Crystal record: CoNi3Cu2Sn6 (P-3m1)

CoNi3Cu2Sn6 was derived from CoAu3Cu2Sn6 (P-3m1; itself made from SnCu by substitution) by replacing Au by Ni.

How was it computed?
Structure relaxed by PBEsol in a DFT program. Relaxed separately: the machine-learned potential MACE-MPA-0 and r2SCAN.

Computing times, on virtual CPUs of a shared Intel Xeon (Granite Rapids) server
Method | k-points | One run
PBEsol | 9×9×2 | 2.1 min on 1 CPU
r2SCAN | 9×9×2 | 86 s on 1 CPU
MACE-MPA-0 | n/a | under 1 s on 1 CPU
One run is the wall time to compute the 12-atom cell from scratch, at fixed geometry with those k-points, plus any analysis of its bands, orbitals and charges, which differs between methods.

The density of states is a broadened average over interpolated bands, and can be 20% or more from the value at the Fermi level itself. The properties listed below are for a state with no moment on Co or Ni.

What does the calculation predict?
Property | Method and value
Formation energy (eV/atom) | PBEsol gives −0.191, MACE-MPA-0 gives −0.136, r2SCAN gives −0.082
Volume per atom (Å³) | PBEsol gives 17.14, MACE-MPA-0 gives 18.02, r2SCAN gives 17.42
Bulk modulus (GPa) | MACE-MPA-0 gives 94
Density of states within 0.4 eV of E_F (states/eV per atom) | PBEsol gives 0.52, r2SCAN gives 0.49

It has no band gap in PBEsol, and the states at the Fermi level are mainly Sn p, Ni d and Co d.

What is known of its stability?
At 0 K, MACE-MPA-0 finds no imaginary vibration in a supercell of 48 atoms.

Where are the atoms?
data_CoNi3Cu2Sn6
_symmetry_space_group_name_H-M 'P-3m1'
_symmetry_Int_Tables_number 164
_cell_length_a 3.978
_cell_length_b 3.978
_cell_length_c 15.009
_cell_angle_alpha 90
_cell_angle_beta 90
_cell_angle_gamma 120
loop_
_atom_site_label
_atom_site_fract_x
_atom_site_fract_y
_atom_site_fract_z
Co1 0 0 0
Cu1 0 0 0.1673
Sn1 0.3333 0.6667 0.0767
Sn2 0.6667 0.3333 0.2566
Sn3 0.3333 0.6667 0.4183
Ni1 0 0 0.3345
Ni2 0 0 0.5